Relaxed structures: Pd4Au3Ag2In3

Hydrostatic pressure was applied to Pd4Au3Ag2In3. The atoms and the lattice relaxed at each pressure.

Pd4Au3Ag2In3 (P-3m1), unstable to distortion according to a learned potential, relaxed in PBEsol (VASP):
{"group": "P-3m1", "cell": {"a": 4.555, "c": 11.225}, "sites": [["Ag", "2d", "1/3", "2/3", 0.0808], ["Au", "1a", 0, 0, 0], ["Au", "2d", "1/3", "2/3", 0.3323], ["In", "1b", 0, 0, 0.5], ["In", "2d", "1/3", "2/3", 0.8198], ["Pd", "2c", 0, 0, 0.2512], ["Pd", "2d", "1/3", "2/3", 0.5772]]}

Pd4Au3Ag2In3 (P-3m1), at 3 GPa, relaxed in r2SCAN (VASP):
{"group": "P-3m1", "cell": {"a": 4.567, "c": 11.254}, "sites": [["Ag", "2d", "1/3", "2/3", 0.0803], ["Au", "1a", 0, 0, 0], ["Au", "2d", "1/3", "2/3", 0.332], ["In", "1b", 0, 0, 0.5], ["In", "2d", "1/3", "2/3", 0.8191], ["Pd", "2c", 0, 0, 0.2508], ["Pd", "2d", "1/3", "2/3", 0.577]]}

Pd4Au3Ag2In3 (P-3m1), at 3 GPa, relaxed in PBEsol (VASP):
{"group": "P-3m1", "cell": {"a": 4.526, "c": 11.148}, "sites": [["Ag", "2d", "1/3", "2/3", 0.081], ["Au", "1a", 0, 0, 0], ["Au", "2d", "1/3", "2/3", 0.3323], ["In", "1b", 0, 0, 0.5], ["In", "2d", "1/3", "2/3", 0.8209], ["Pd", "2c", 0, 0, 0.2513], ["Pd", "2d", "1/3", "2/3", 0.5777]]}

Pd4Au3Ag2In3 (P-3m1), at 6 GPa, relaxed in r2SCAN (VASP):
{"group": "P-3m1", "cell": {"a": 4.539, "c": 11.178}, "sites": [["Ag", "2d", "1/3", "2/3", 0.0805], ["Au", "1a", 0, 0, 0], ["Au", "2d", "1/3", "2/3", 0.3321], ["In", "1b", 0, 0, 0.5], ["In", "2d", "1/3", "2/3", 0.8202], ["Pd", "2c", 0, 0, 0.2509], ["Pd", "2d", "1/3", "2/3", 0.5775]]}

Pd4Au3Ag2In3 (P-3m1), at 6 GPa, relaxed in PBEsol (VASP):
{"group": "P-3m1", "cell": {"a": 4.501, "c": 11.08}, "sites": [["Ag", "2d", "1/3", "2/3", 0.0811], ["Au", "1a", 0, 0, 0], ["Au", "2d", "1/3", "2/3", 0.3323], ["In", "1b", 0, 0, 0.5], ["In", "2d", "1/3", "2/3", 0.8218], ["Pd", "2c", 0, 0, 0.2513], ["Pd", "2d", "1/3", "2/3", 0.5781]]}

Pd4Au3Ag2In3 (P-3m1), at 9 GPa, relaxed in r2SCAN (VASP):
{"group": "P-3m1", "cell": {"a": 4.514, "c": 11.111}, "sites": [["Ag", "2d", "1/3", "2/3", 0.0807], ["Au", "1a", 0, 0, 0], ["Au", "2d", "1/3", "2/3", 0.3321], ["In", "1b", 0, 0, 0.5], ["In", "2d", "1/3", "2/3", 0.8211], ["Pd", "2c", 0, 0, 0.251], ["Pd", "2d", "1/3", "2/3", 0.5779]]}

Pd4Au3Ag2In3 (P-3m1), at 9 GPa, relaxed in PBEsol (VASP):
{"group": "P-3m1", "cell": {"a": 4.477, "c": 11.018}, "sites": [["Ag", "2d", "1/3", "2/3", 0.0812], ["Au", "1a", 0, 0, 0], ["Au", "2d", "1/3", "2/3", 0.3324], ["In", "1b", 0, 0, 0.5], ["In", "2d", "1/3", "2/3", 0.8225], ["Pd", "2c", 0, 0, 0.2513], ["Pd", "2d", "1/3", "2/3", 0.5784]]}

Pd4Au3Ag2In3 (P-3m1), at 12 GPa, relaxed in r2SCAN (VASP):
{"group": "P-3m1", "cell": {"a": 4.491, "c": 11.05}, "sites": [["Ag", "2d", "1/3", "2/3", 0.0809], ["Au", "1a", 0, 0, 0], ["Au", "2d", "1/3", "2/3", 0.3322], ["In", "1b", 0, 0, 0.5], ["In", "2d", "1/3", "2/3", 0.8219], ["Pd", "2c", 0, 0, 0.251], ["Pd", "2d", "1/3", "2/3", 0.5782]]}

Pd4Au3Ag2In3 (P-3m1), at 12 GPa, relaxed in PBEsol (VASP):
{"group": "P-3m1", "cell": {"a": 4.455, "c": 10.962}, "sites": [["Ag", "2d", "1/3", "2/3", 0.0814], ["Au", "1a", 0, 0, 0], ["Au", "2d", "1/3", "2/3", 0.3324], ["In", "1b", 0, 0, 0.5], ["In", "2d", "1/3", "2/3", 0.8231], ["Pd", "2c", 0, 0, 0.2513], ["Pd", "2d", "1/3", "2/3", 0.5787]]}
